Relaxed structures: In2AlGaPAs3

In In2AlGaPAs3, every P atom was replaced by N or Sb. Each began in the structure of In2AlGaPAs3, and the atoms and the lattice relaxed within its symmetry.

In2AlGaPAs3 (Cm), relaxed in LDA (VASP):
{"group": "Cm", "cell": {"a": 8.145, "b": 8.17, "c": 7.079, "beta": 125.12}, "sites": [["Al", "2a", 0.2538, 0, 0.9954], ["As", "2a", 0.384, 0.5, 0.7702], ["As", "4b", 0.3649, 0.2504, 0.2294], ["Ga", "2a", 0.2417, 0.5, 0.9966], ["In", "4b", 0.2524, 0.2445, 0.5045], ["P", "2a", 0.3858, 0, 0.7701]]}

In2AlGaPAs3 (Cm), relaxed in SCAN+rVV10 (VASP):
{"group": "Cm", "cell": {"a": 8.187, "b": 8.213, "c": 7.125, "beta": 125.05}, "sites": [["Al", "2a", 0.2461, 0.5, 0.0043], ["As", "2a", 0.1151, 0, 0.2305], ["As", "4b", 0.1352, 0.2504, 0.7707], ["Ga", "2a", 0.258, 0, 0.004], ["In", "4b", 0.2476, 0.2558, 0.4954], ["P", "2a", 0.115, 0.5, 0.2292]]}

In2AlGaNAs3 (Cm), relaxed in HSE06 (our DFT code):
{"group": "Cm", "cell": {"a": 7.849, "b": 7.967, "c": 6.783, "beta": 125.26}, "sites": [["Al", "2a", 0.2785, 0, 0.9678], ["As", "2a", 0.3879, 0.5, 0.7744], ["As", "4b", 0.3625, 0.2473, 0.2244], ["Ga", "2a", 0.1982, 0.5, 0.9795], ["In", "4b", 0.2629, 0.2182, 0.5265], ["N", "2a", 0.3848, 0, 0.7766]]}

In2AlGaNAs3 (Cm), relaxed in PBEsol (our DFT code):
{"group": "Cm", "cell": {"a": 7.845, "b": 7.953, "c": 6.77, "beta": 125.4}, "sites": [["Al", "2a", 0.2781, 0, 0.967], ["As", "2a", 0.3881, 0.5, 0.7766], ["As", "4b", 0.3621, 0.2475, 0.2238], ["Ga", "2a", 0.1979, 0.5, 0.9794], ["In", "4b", 0.2633, 0.2184, 0.5266], ["N", "2a", 0.3851, 0, 0.7763]]}

In2AlGaNAs3 (Cm), relaxed in r2SCAN (our DFT code):
{"group": "Cm", "cell": {"a": 7.848, "b": 7.966, "c": 6.791, "beta": 125.24}, "sites": [["Al", "2a", 0.2218, 0.5, 0.0316], ["As", "2a", 0.1126, 0, 0.226], ["As", "4b", 0.1378, 0.2524, 0.7763], ["Ga", "2a", 0.3011, 0, 0.0203], ["In", "4b", 0.2371, 0.2818, 0.4739], ["N", "2a", 0.1147, 0.5, 0.2218]]}

In2AlGaNAs3 (Cm), relaxed in LDA (CP2K):
{"group": "Cm", "cell": {"a": 7.793, "b": 7.895, "c": 6.728, "beta": 125.34}, "sites": [["Al", "2a", 0.2781, 0, 0.9672], ["As", "2a", 0.3887, 0.5, 0.7768], ["As", "4b", 0.362, 0.247, 0.2236], ["Ga", "2a", 0.1989, 0.5, 0.98], ["In", "4b", 0.2627, 0.2186, 0.5259], ["N", "2a", 0.3851, 0, 0.7769]]}

In2AlGaSbAs3 (Cm), relaxed in HSE06 (our DFT code):
{"group": "Cm", "cell": {"a": 8.503, "b": 8.462, "c": 7.367, "beta": 125.2}, "sites": [["Al", "2a", 0.233, 0, 0.9904], ["As", "2a", 0.1155, 0, 0.2294], ["As", "4b", 0.1343, 0.2501, 0.7686], ["Ga", "2a", 0.2584, 0.5, 0.994], ["In", "4b", 0.2547, 0.2389, 0.5089], ["Sb", "2a", 0.1151, 0.5, 0.2311]]}

In2AlGaSbAs3 (Cm), relaxed in PBEsol (our DFT code):
{"group": "Cm", "cell": {"a": 8.477, "b": 8.437, "c": 7.339, "beta": 125.24}, "sites": [["Al", "2a", 0.2324, 0, 0.9899], ["As", "2a", 0.115, 0, 0.2292], ["As", "4b", 0.1345, 0.2508, 0.769], ["Ga", "2a", 0.2586, 0.5, 0.994], ["In", "4b", 0.2548, 0.2386, 0.5091], ["Sb", "2a", 0.1153, 0.5, 0.2308]]}

In2AlGaSbAs3 (Cm), relaxed in r2SCAN (our DFT code):
{"group": "Cm", "cell": {"a": 8.498, "b": 8.456, "c": 7.367, "beta": 125.18}, "sites": [["Al", "2a", 0.2326, 0, 0.9902], ["As", "2a", 0.1148, 0, 0.2285], ["As", "4b", 0.1347, 0.2504, 0.7692], ["Ga", "2a", 0.2586, 0.5, 0.994], ["In", "4b", 0.2548, 0.2386, 0.509], ["Sb", "2a", 0.1152, 0.5, 0.2308]]}

In2AlGaSbAs3 (Cm), relaxed in LDA (VASP):
{"group": "Cm", "cell": {"a": 8.415, "b": 8.375, "c": 7.282, "beta": 125.26}, "sites": [["Al", "2a", 0.2323, 0, 0.9898], ["As", "2a", 0.1146, 0, 0.2295], ["As", "4b", 0.1344, 0.2513, 0.7687], ["Ga", "2a", 0.2586, 0.5, 0.9939], ["In", "4b", 0.2548, 0.2386, 0.5091], ["Sb", "2a", 0.1162, 0.5, 0.2313]]}

In2AlGaSbAs3 (Cm), relaxed in SCAN+rVV10 (VASP):
{"group": "Cm", "cell": {"a": 8.469, "b": 8.416, "c": 7.325, "beta": 125.18}, "sites": [["Al", "2a", 0.2316, 0, 0.9893], ["As", "2a", 0.1154, 0, 0.2296], ["As", "4b", 0.1342, 0.2504, 0.7685], ["Ga", "2a", 0.2593, 0.5, 0.9946], ["In", "4b", 0.2552, 0.2392, 0.5093], ["Sb", "2a", 0.1149, 0.5, 0.2307]]}
